Relaxed structures: La6AuGa

In La6AuGa, one Ga atom in 4 was replaced by Zn, Ge or In. All runs used one cell of 32 atoms, in which the atoms and the lattice relaxed.

La6AuGa (C2/m), relaxed in HISS:
{"group": "C2/m", "cell": {"a": 7.926, "b": 7.928, "c": 9.011, "beta": 116.09}, "sites": [["Au", "2a", 0, 0, 0], ["Ga", "2b", 0, 0.5, 0], ["La", "4i", 0.221, 0.5, 0.4431], ["La", "8j", 0.1446, 0.2499, 0.7896]]}

Zn substituting for Ga in La6AuGa (C2/m), 1 in 4, relaxed in r2SCAN (doubtful: the cells may differ in a second way, such as a distortion that only some of them made, so their differences needn't come from the stated change):
{"group": "C2/m", "cell": {"a": 15.385, "b": 15.402, "c": 9.33, "beta": 113.92}, "sites": [["Au", "4g", 0, 0.2552, 0], ["Au", "4i", 0.248, 0.5, 0.997], ["Ga", "2a", 0, 0, 0], ["Ga", "4e", 0.25, 0.25, 0], ["La", "4i", 0.1292, 0, 0.4962], ["La", "4i", 0.1407, 0.5, 0.5022], ["La", "8j", 0.0719, 0.3763, 0.7907], ["La", "8j", 0.0724, 0.125, 0.7928], ["La", "8j", 0.1362, 0.2493, 0.5365], ["La", "8j", 0.1724, 0.1263, 0.2029], ["La", "8j", 0.1746, 0.3757, 0.2061], ["Zn", "2b", 0, 0.5, 0]]}

Zn substituting for Ga in La6AuGa (C2/m), 1 in 4, relaxed in PBEsol:
{"group": "C2/m", "cell": {"a": 15.014, "b": 15.01, "c": 9.204, "beta": 114.05}, "sites": [["Au", "4g", 0, 0.2516, 0], ["Au", "4i", 0.2485, 0.5, 0.0001], ["Ga", "2a", 0, 0, 0], ["Ga", "4e", 0.25, 0.25, 0], ["La", "4i", 0.1228, 0.5, 0.4943], ["La", "4i", 0.1234, 0, 0.4927], ["La", "8j", 0.0715, 0.3752, 0.7893], ["La", "8j", 0.0724, 0.1249, 0.7908], ["La", "8j", 0.1286, 0.2505, 0.5152], ["La", "8j", 0.1769, 0.1251, 0.2092], ["La", "8j", 0.1772, 0.3755, 0.2107], ["Zn", "2b", 0, 0.5, 0]]}

Zn substituting for Ga in La6AuGa (C2/m), 1 in 4, relaxed in HSE06 (doubtful: the cells may differ in a second way, such as a distortion that only some of them made, so their differences needn't come from the stated change):
{"group": "C2/m", "cell": {"a": 15.384, "b": 15.374, "c": 9.582, "beta": 113.33}, "sites": [["Au", "4g", 0, 0.255, 0], ["Au", "4i", 0.2484, 0.5, 0.9989], ["Ga", "2a", 0, 0, 0], ["Ga", "4e", 0.25, 0.25, 0], ["La", "4i", 0.1313, 0, 0.501], ["La", "4i", 0.1391, 0.5, 0.5009], ["La", "8j", 0.0733, 0.1251, 0.7965], ["La", "8j", 0.074, 0.3757, 0.7956], ["La", "8j", 0.1335, 0.249, 0.5285], ["La", "8j", 0.1726, 0.1254, 0.2021], ["La", "8j", 0.1748, 0.3752, 0.2043], ["Zn", "2b", 0, 0.5, 0]]}

Zn substituting for Ga in La6AuGa (C2/m), 1 in 4, relaxed in HISS (doubtful: the cells may differ in a second way, such as a distortion that only some of them made, so their differences needn't come from the stated change):
{"group": "C2/m", "cell": {"a": 15.48, "b": 15.441, "c": 9.706, "beta": 113.19}, "sites": [["Au", "4g", 0, 0.2551, 0], ["Au", "4i", 0.2467, 0.5, 0.9971], ["Ga", "2a", 0, 0, 0], ["Ga", "4e", 0.25, 0.25, 0], ["La", "4i", 0.134, 0, 0.499], ["La", "4i", 0.1382, 0.5, 0.5005], ["La", "8j", 0.0745, 0.3753, 0.7977], ["La", "8j", 0.0749, 0.1248, 0.8015], ["La", "8j", 0.1322, 0.2492, 0.527], ["La", "8j", 0.1718, 0.1254, 0.1983], ["La", "8j", 0.1736, 0.3753, 0.1995], ["Zn", "2b", 0, 0.5, 0]]}

Ge substituting for Ga in La6AuGa (C2/m), 1 in 4, relaxed in r2SCAN:
{"group": "C2/m", "cell": {"a": 15.672, "b": 15.688, "c": 8.953, "beta": 115.96}, "sites": [["Au", "4g", 0, 0.2456, 0], ["Au", "4i", 0.2455, 0, 0.9993], ["Ga", "2a", 0, 0, 0], ["Ga", "4e", 0.25, 0.25, 0], ["Ge", "2b", 0, 0.5, 0], ["La", "4i", 0.1114, 0.5, 0.4452], ["La", "4i", 0.1119, 0, 0.4464], ["La", "8j", 0.0715, 0.125, 0.7868], ["La", "8j", 0.0725, 0.3755, 0.7916], ["La", "8j", 0.1389, 0.2502, 0.5559], ["La", "8j", 0.1766, 0.3752, 0.209], ["La", "8j", 0.1782, 0.1249, 0.2125]]}

Ge substituting for Ga in La6AuGa (C2/m), 1 in 4, relaxed in PBEsol:
{"group": "C2/m", "cell": {"a": 15.105, "b": 15.129, "c": 9.105, "beta": 114.52}, "sites": [["Au", "4g", 0, 0.2426, 0], ["Au", "4i", 0.2424, 0, 0.9977], ["Ga", "2a", 0, 0, 0], ["Ga", "4e", 0.25, 0.25, 0], ["Ge", "2b", 0, 0.5, 0], ["La", "4i", 0.1212, 0, 0.4843], ["La", "4i", 0.1217, 0.5, 0.4811], ["La", "8j", 0.0708, 0.1252, 0.7864], ["La", "8j", 0.0738, 0.3757, 0.7976], ["La", "8j", 0.1309, 0.2491, 0.5248], ["La", "8j", 0.1749, 0.3749, 0.2043], ["La", "8j", 0.1782, 0.1247, 0.2126]]}

Ge substituting for Ga in La6AuGa (C2/m), 1 in 4, relaxed in HSE06:
{"group": "C2/m", "cell": {"a": 15.725, "b": 15.738, "c": 9.005, "beta": 115.88}, "sites": [["Au", "4g", 0, 0.2453, 0], ["Au", "4i", 0.2452, 0, 0.9993], ["Ga", "2a", 0, 0, 0], ["Ga", "4e", 0.25, 0.25, 0], ["Ge", "2b", 0, 0.5, 0], ["La", "4i", 0.1122, 0.5, 0.4478], ["La", "4i", 0.1127, 0, 0.4483], ["La", "8j", 0.0716, 0.125, 0.7872], ["La", "8j", 0.0726, 0.3758, 0.7925], ["La", "8j", 0.1383, 0.2502, 0.5545], ["La", "8j", 0.1762, 0.3754, 0.2084], ["La", "8j", 0.178, 0.1249, 0.212]]}

Ge substituting for Ga in La6AuGa (C2/m), 1 in 4, relaxed in HISS:
{"group": "C2/m", "cell": {"a": 15.831, "b": 15.841, "c": 9.006, "beta": 116.05}, "sites": [["Au", "4g", 0, 0.2453, 0], ["Au", "4i", 0.2451, 0, 0.9995], ["Ga", "2a", 0, 0, 0], ["Ga", "4e", 0.25, 0.25, 0], ["Ge", "2b", 0, 0.5, 0], ["La", "4i", 0.1111, 0.5, 0.4454], ["La", "4i", 0.1119, 0, 0.4452], ["La", "8j", 0.0718, 0.1251, 0.7876], ["La", "8j", 0.0727, 0.3758, 0.7931], ["La", "8j", 0.139, 0.2504, 0.5571], ["La", "8j", 0.176, 0.3755, 0.2079], ["La", "8j", 0.1779, 0.125, 0.2114]]}

In substituting for Ga in La6AuGa (C2/m), 1 in 4, relaxed in r2SCAN (doubtful: the cells may differ in a second way, such as a distortion that only some of them made, so their differences needn't come from the stated change):
{"group": "C2/m", "cell": {"a": 15.381, "b": 15.494, "c": 9.39, "beta": 114.21}, "sites": [["Au", "4g", 0, 0.2553, 0], ["Au", "4i", 0.2426, 0.5, 0.9974], ["Ga", "2a", 0, 0, 0], ["Ga", "4e", 0.25, 0.25, 0], ["In", "2b", 0, 0.5, 0], ["La", "4i", 0.1146, 0.5, 0.4591], ["La", "4i", 0.1168, 0, 0.4623], ["La", "8j", 0.076, 0.3717, 0.7855], ["La", "8j", 0.076, 0.1242, 0.7982], ["La", "8j", 0.126, 0.2476, 0.4943], ["La", "8j", 0.1779, 0.1242, 0.2035], ["La", "8j", 0.1827, 0.3719, 0.2107]]}

In substituting for Ga in La6AuGa (C2/m), 1 in 4, relaxed in PBEsol:
{"group": "C2/m", "cell": {"a": 15.07, "b": 15.099, "c": 9.21, "beta": 114.13}, "sites": [["Au", "4g", 0, 0.2555, 0], ["Au", "4i", 0.2434, 0.5, 0.9988], ["Ga", "2a", 0, 0, 0], ["Ga", "4e", 0.25, 0.25, 0], ["In", "2b", 0, 0.5, 0], ["La", "4i", 0.1178, 0.5, 0.4723], ["La", "4i", 0.1193, 0, 0.4753], ["La", "8j", 0.0746, 0.1244, 0.7948], ["La", "8j", 0.0746, 0.372, 0.7827], ["La", "8j", 0.1256, 0.2491, 0.5013], ["La", "8j", 0.1778, 0.1245, 0.2071], ["La", "8j", 0.1829, 0.372, 0.2154]]}

In substituting for Ga in La6AuGa (C2/m), 1 in 4, relaxed in HSE06 (doubtful: the cells may differ in a second way, such as a distortion that only some of them made, so their differences needn't come from the stated change):
{"group": "C2/m", "cell": {"a": 15.445, "b": 15.424, "c": 9.637, "beta": 113.85}, "sites": [["Au", "4g", 0, 0.2594, 0], ["Au", "4i", 0.237, 0.5, 0.9895], ["Ga", "2a", 0, 0, 0], ["Ga", "4e", 0.25, 0.25, 0], ["In", "2b", 0, 0.5, 0], ["La", "4i", 0.1201, 0.5, 0.4739], ["La", "4i", 0.1204, 0, 0.4725], ["La", "8j", 0.0731, 0.3708, 0.7853], ["La", "8j", 0.0776, 0.1245, 0.8076], ["La", "8j", 0.1362, 0.2532, 0.5007], ["La", "8j", 0.1764, 0.1246, 0.1995], ["La", "8j", 0.1832, 0.3727, 0.2094]]}

In substituting for Ga in La6AuGa (C2/m), 1 in 4, relaxed in HISS (doubtful: the cells may differ in a second way, such as a distortion that only some of them made, so their differences needn't come from the stated change):
{"group": "C2/m", "cell": {"a": 15.513, "b": 15.489, "c": 9.761, "beta": 113.62}, "sites": [["Au", "4g", 0, 0.2602, 0], ["Au", "4i", 0.2354, 0.5, 0.99], ["Ga", "2a", 0, 0, 0], ["Ga", "4e", 0.25, 0.25, 0], ["In", "2b", 0, 0.5, 0], ["La", "4i", 0.1184, 0.5, 0.4712], ["La", "4i", 0.1191, 0, 0.4744], ["La", "8j", 0.0739, 0.3708, 0.7877], ["La", "8j", 0.0781, 0.1243, 0.8106], ["La", "8j", 0.1362, 0.2523, 0.5001], ["La", "8j", 0.1752, 0.1244, 0.1937], ["La", "8j", 0.1821, 0.3721, 0.2053]]}
